Trigonal BaSr3Zn3F14 from first principles

BaSr3Zn3F14 was derived from Sr4Zn3F14 (Cm) by replacing 25% of the Sr by Ba in an ordered pattern.

How was it computed?
We optimised the atoms and lattice with plane-wave r2SCAN in VASP, keeping the symmetry. We then ran the hybrid HSE06 (VASP) on the result. For comparison we relaxed it with PBEsol (VASP).

Computing times, on virtual CPUs of a shared Intel Xeon server
Method | k-points | One run
r2SCAN (VASP) | 4×4×3 | not given
r2SCAN (GPAW) | 4×4×3 | 12 min on 6 CPUs
PBEsol (VASP) | 4×4×3 | not given
GLLB-SC (GPAW) | 4×4×3 | 6.9 min on 2 CPUs
HSE06 (VASP) | 2×2×2 | not given
One run is the wall time to compute the 21-atom cell from scratch, at fixed geometry with those k-points, plus any analysis of its bands, orbitals and charges, which differs between methods.

Where are the atoms?
data_BaSr3Zn3F14
_symmetry_space_group_name_H-M 'P31m'
_symmetry_Int_Tables_number 157
_cell_length_a 6.825
_cell_length_b 6.825
_cell_length_c 7.254
_cell_angle_alpha 90
_cell_angle_beta 90
_cell_angle_gamma 120
loop_
_atom_site_label
_atom_site_fract_x
_atom_site_fract_y
_atom_site_fract_z
F1 0 0.7551 0.7219
F2 0 0.7244 0.2475
F3 0 0.4029 0.9988
F4 0 0.3875 0.4684
F5 0.3333 0.6667 0.7318
Zn1 0 0.4592 0.7306
Ba1 0 0 0.9974
Sr1 0 0 0.4728
Sr2 0.3333 0.6667 0.2419

What does the calculation predict?
Band gap (eV): r2SCAN gives 5.58, HSE06 gives 7.29, PBEsol gives 4.74
Formation energy (eV/atom): r2SCAN gives −3.523, PBEsol gives −3.224
Volume per atom (Å³): r2SCAN gives 13.93, PBEsol gives 13.82
Harmonic-mean electron mass (m_e): r2SCAN gives 0.573, PBEsol gives 0.549

In r2SCAN the gap is nearly direct; the valence edge is mainly F p and Zn d; the conduction edge is mainly Zn s and F s.

What is known of its stability?
At 0 K, the machine-learned potential SevenNet-0+D3(BJ) finds no imaginary vibration at the zone centre. Its r2SCAN energy of mixing from Sr4Zn3F14 and Ba4Zn3F14 in the P-62m structure is +14 meV/atom.